Computed properties of AgAlSn (I4mm)

AgAlSn was modelled from AgInSn (Fmm2; itself made from In by substitution) by replacing In by Al.

Method
PBEsol: plane-wave DFT (VASP), gave the structure
MACE-MPA-0: machine-learned potential, relaxed for itself

Computing times, on virtual CPUs of a shared server
Method | k-points | One run
PBEsol (VASP) | 11×11×11 | 1.7 min on 1 CPU
MACE-MPA-0 | n/a | under 1 s on 1 CPU
One run is the wall time to compute the 3-atom cell from scratch, at fixed geometry with those k-points, plus any analysis of its bands, orbitals and charges, which differs between methods.

A machine-learned potential finds that this structure, once disturbed, distorts and gains at least 20 meV per atom. The density of states is a broadened average over interpolated bands, and can be 20% or more from the value at the Fermi level itself. In a related crystal, the density of states at E_F and mean Fermi velocity still moved on a denser k-mesh. The Fermi velocity is from interpolated bands, which at times puts it 10 to 20% too low.

Properties
Formation energy (eV/atom): PBEsol gives 0.050, MACE-MPA-0 gives 0.096
Volume per atom (Å³): PBEsol gives 19.71, MACE-MPA-0 gives 20.79
Density of states at E_F (states/eV per atom): PBEsol gives 0.45
Mean Fermi velocity (10⁵ m/s): PBEsol gives 10.0

It has no band gap in PBEsol.

Stability
At 0 K, MACE-MPA-0 finds it unstable, with imaginary vibration at the zone centre (down to 33i cm⁻¹). In PBEsol it is unstable against its elements.

Structure
The crystal is tetragonal (I4mm). Its primitive cell in JSON:
{"lattice_angstrom": [[2.1899, 2.1899, 0.0], [-2.1899, 2.1899, 0.0], [2.1899, 0.0, 6.164]], "species": ["Ag", "Al", "Sn"], "fractional": [[0.9847, 0.0153, 0.0307], [0.3505, 0.6495, 0.299], [0.6648, 0.3352, 0.6703]]}